Magnetic moments of LiFeRhO4 (Imma)

The starting structure is that of LiMnRhO4 (Imma), with Mn replaced by Fe.

Method
VASP relaxed the atoms and the lattice in PBE+U, with PBE PAW potentials (Li_sv, O, Fe_pv, Rh_pv), a 520 eV cutoff, Gaussian smearing of 0.05 eV, U = 5.3 eV on Fe d and 5×5×5 k-points along the computed cell's own vectors. r2SCAN was run once at that geometry, with no U, from the same starting spins. The spins are collinear and spin–orbit coupling is left out, so no moment has an orbital part. An atom's moment is the part within a sphere round it, so the atoms' moments needn't add up to the cell's. In a test, such moments on V to Ni lay typically 0.2 to 0.4 μB from measured ordered moments. In a test, a search of spin orders like the one below ended with antiparallel spins for three in four known antiferromagnets, and with parallel ones for seven in eight ferromagnets.

Computing times, on virtual CPUs of a shared server
Method | k-points | Work | Runs | Total CPU time
PBE+U (VASP) | 5×5×5 | 1 cell of 14 atoms, relaxed | 7 | 2.1 h
r2SCAN (VASP) | 5×5×5 | 1 cell of 14 atoms, fixed geometry | 1 | 35 min
A total includes any relaxation, mostly from another method's geometry, and further runs for band edges, spin states, other properties or references, whose cells and meshes can differ.

In a metal, r2SCAN tends to overstate moments. The PBE+U formation energy is against the pure elements, each relaxed by the same method but with no U on Fe. It includes the fitted corrections of Wang et al. (2021) that the Materials Project uses: −0.687 eV for each O and −2.256 eV for each Fe. In a test on known compounds, such values lay typically 0.05 eV per atom from measured enthalpies, and over 0.18 in one case of ten. It doesn't show whether the crystal is stable against other compounds.

Structure
The crystal is orthorhombic, Imma (No. 74), with a = 5.961 Å, b = 6.119 Å, c = 8.441 Å. These and the sites are of the conventional cell, and the computed one has 14 atoms.

Element | Site | Position | Spin moment in PBE+U (μB) | Spin moment in r2SCAN (μB)
Li | 4e | 0, 3/4, 0.1343 | 0.00 | 0.00
O | 8h | 0, 0.0266, 0.2616 | 0.09 | 0.13
O | 8i | 0.2784, 1/4, 0.0059 | 0.02 | 0.05
Fe | 4c | 1/4, 1/4, 1/4 | 4.22 | 3.97
Rh | 4b | 0, 0, 1/2 | −0.51 | −0.42

Results
Property | Method and value
Net spin moment of the 14-atom cell | PBE+U gives 8.04 μB, r2SCAN gives 8.00 μB
Formation energy | PBE+U gives −1.648 eV/atom
Volume | PBE+U gives 11.00 Å³ per atom

In PBE+U the state given has antiparallel spins that don't cancel, and no gap or one of under 0.1 eV. Its spins started with sizes of 5 μB on Fe and 1 μB on Rh. The crystal was first relaxed from a start with parallel spins, and two other patterns of signs were then tried at that geometry. The lower lay 18 meV per atom of Fe or Rh below the first state, so it was relaxed in its turn and is the one given. The first had parallel spins, with a net moment of 11.24 μB for this cell. An order that wasn't tried may lie lower. The relaxation kept the symmetry of the atoms and their starting spins. Any distortions of under 0.02 Å were then averaged out.